Relaxed structures: In4AlAs2Sb3

Films of In4AlAs2Sb3 with (100) faces were cut to different thicknesses. Each has the bulk's composition, and bare surfaces. Indices refer to the conventional cell of the ordered crystal (Imm2). On the tetragonal axes of the simpler crystal in which Al and In aren't told apart, (100) is of the type {100}. The in-plane lattice was held at the bulk's, and all atoms relaxed.

The (100) surface of In4AlAs2Sb3 (Imm2), 4.4 Å film, relaxed in r2SCAN (VASP):
20
Lattice="4.4656 0 0 0 31.4032 0 0 0 15.2166" pbc="T T F"
Sb 0 10.709 5.985
Sb 0 29.516 6.008
Sb 0 23.176 6.145
As 0 4.673 6.391
As 0 17.088 6.541
In 2.233 9.533 7.2
Al 2.233 22.144 7.222
In 2.233 3.562 7.279
In 2.233 28.416 7.29
In 2.233 16.05 7.537
In 0 0.349 7.68
In 0 12.714 7.926
In 0 19.263 7.938
Al 0 6.442 7.995
In 0 25.235 8.017
As 2.233 1.387 8.676
As 2.233 20.374 8.825
Sb 2.233 7.474 9.072
Sb 2.233 13.814 9.209
Sb 2.233 26.411 9.232

The (100) surface of In4AlAs2Sb3 (Imm2), 4.4 Å film, relaxed in PBEsol (VASP):
20
Lattice="4.4532 0 0 0 31.2229 0 0 0 15.2166" pbc="T T F"
Sb 0 22.887 6.036
Sb 0 10.456 6.058
As 0 4.719 6.225
Sb 0 29.396 6.204
As 0 17.172 6.497
In 2.227 3.651 7.193
Al 2.227 21.972 7.239
In 2.227 9.344 7.325
In 2.227 16.084 7.44
In 2.227 28.241 7.42
In 0 0.472 7.777
In 0 12.629 7.797
In 0 24.955 7.891
Al 0 6.36 7.978
In 0 19.262 8.023
As 2.227 1.561 8.72
Sb 2.227 13.785 9.012
As 2.227 20.33 8.991
Sb 2.227 7.275 9.181
Sb 2.227 26.067 9.159

The (100) surface of In4AlAs2Sb3 (Imm2), 6.6 Å film, relaxed in r2SCAN (VASP):
30
Lattice="4.4656 0 0 0 31.4032 0 0 0 17.4331" pbc="T T F"
Sb 0 11.017 6.123
Sb 0 30.016 6.118
Sb 0 23.224 6.175
As 0 17.552 6.303
As 0 4.744 6.456
In 2.233 9.517 6.868
In 2.233 16.234 6.88
In 2.233 28.518 6.865
In 2.233 3.418 6.982
Al 2.233 21.998 6.993
As 2.233 1.407 8.717
Al 0 5.795 8.717
Sb 2.233 7.364 8.717
In 0 12.278 8.717
Sb 2.233 14.056 8.717
In 0 18.725 8.717
As 2.233 20.262 8.717
In 0 24.595 8.717
Sb 2.233 26.372 8.717
In 0 31.27 8.717
Al 2.233 21.998 10.44
In 2.233 3.418 10.452
In 2.233 9.517 10.565
In 2.233 16.234 10.553
In 2.233 28.518 10.569
As 0 4.744 10.977
As 0 17.552 11.13
Sb 0 11.017 11.31
Sb 0 23.224 11.258
Sb 0 30.016 11.315

The (100) surface of In4AlAs2Sb3 (Imm2), 6.6 Å film, relaxed in PBEsol (VASP):
30
Lattice="4.4532 0 0 0 31.2229 0 0 0 17.4331" pbc="T T F"
Sb 0 10.953 6.129
Sb 0 29.853 6.125
Sb 0 23.12 6.175
As 0 17.45 6.302
As 0 4.724 6.44
In 2.227 9.464 6.894
In 2.227 16.137 6.906
In 2.227 28.366 6.89
In 2.227 3.407 6.996
Al 2.227 21.897 7.018
As 2.227 1.391 8.717
Al 0 5.734 8.717
Sb 2.227 7.303 8.717
In 0 12.18 8.717
Sb 2.227 13.953 8.717
In 0 18.594 8.717
As 2.227 20.127 8.717
In 0 24.443 8.717
Sb 2.227 26.213 8.717
In 0 31.077 8.717
In 2.227 3.407 10.437
Al 2.227 21.897 10.415
In 2.227 9.464 10.539
In 2.227 16.137 10.527
In 2.227 28.366 10.543
As 0 4.724 10.994
As 0 17.45 11.131
Sb 0 10.953 11.304
Sb 0 23.12 11.258
Sb 0 29.853 11.308

The (100) surface of In4AlAs2Sb3 (Imm2), 8.9 Å film, relaxed in r2SCAN (VASP):
40
Lattice="4.4656 0 0 0 31.4032 0 0 0 19.6497" pbc="T T F"
Sb 0 10.986 5.957
Sb 0 30.037 6.065
Sb 0 23.112 6.232
As 0 17.627 6.349
As 0 4.744 6.416
In 2.233 9.577 6.869
In 2.233 16.339 6.999
In 2.233 28.627 6.981
In 2.233 3.504 7.108
Al 2.233 22.01 7.235
In 0 12.377 8.439
In 0 0.003 8.562
Al 0 5.947 8.553
In 0 24.767 8.555
Sb 2.233 7.464 8.701
Sb 2.233 14.096 8.697
In 0 18.816 8.718
As 2.233 1.494 8.778
Sb 2.233 26.489 8.796
As 2.233 20.314 8.978
As 0 4.612 10.672
In 2.233 3.115 10.932
Sb 0 10.787 10.854
As 0 17.195 10.872
Sb 0 23.165 10.949
Sb 0 29.798 10.952
In 2.233 9.065 11.095
In 2.233 15.705 11.088
Al 2.233 21.649 11.097
In 2.233 28.079 11.211
Al 0 6.309 12.415
In 0 19.206 12.542
In 0 0.637 12.651
In 0 12.925 12.668
In 0 25.279 12.781
As 2.233 20.445 13.234
As 2.233 1.925 13.3
Sb 2.233 7.41 13.417
Sb 2.233 14.336 13.585
Sb 2.233 26.688 13.693

The (100) surface of In4AlAs2Sb3 (Imm2), 8.9 Å film, relaxed in PBEsol (VASP):
40
Lattice="4.4532 0 0 0 31.2229 0 0 0 19.6497" pbc="T T F"
Sb 0 10.915 5.973
Sb 0 29.868 6.078
Sb 0 22.998 6.219
As 0 17.514 6.345
As 0 4.722 6.41
In 2.227 9.532 6.921
In 2.227 16.24 7.031
In 2.227 28.479 7.022
In 2.227 3.498 7.145
Al 2.227 21.915 7.257
In 0 12.298 8.441
In 0 24.628 8.538
Al 0 5.906 8.56
In 0 31.219 8.568
Sb 2.227 7.417 8.737
Sb 2.227 14.002 8.713
In 0 18.698 8.708
As 2.227 1.476 8.794
Sb 2.227 26.333 8.81
As 2.227 20.182 8.976
As 0 4.571 10.674
Sb 0 10.721 10.839
In 2.227 3.087 10.941
As 0 17.088 10.856
Sb 0 23.029 10.913
Sb 0 29.613 10.936
In 2.227 9.017 11.111
In 2.227 15.608 11.082
Al 2.227 21.517 11.089
In 2.227 27.909 11.208
Al 0 6.303 12.393
In 0 19.11 12.504
In 0 0.629 12.619
In 0 12.867 12.628
In 0 25.144 12.728
As 2.227 20.333 13.24
As 2.227 1.903 13.304
Sb 2.227 7.387 13.431
Sb 2.227 14.257 13.572
Sb 2.227 26.527 13.677
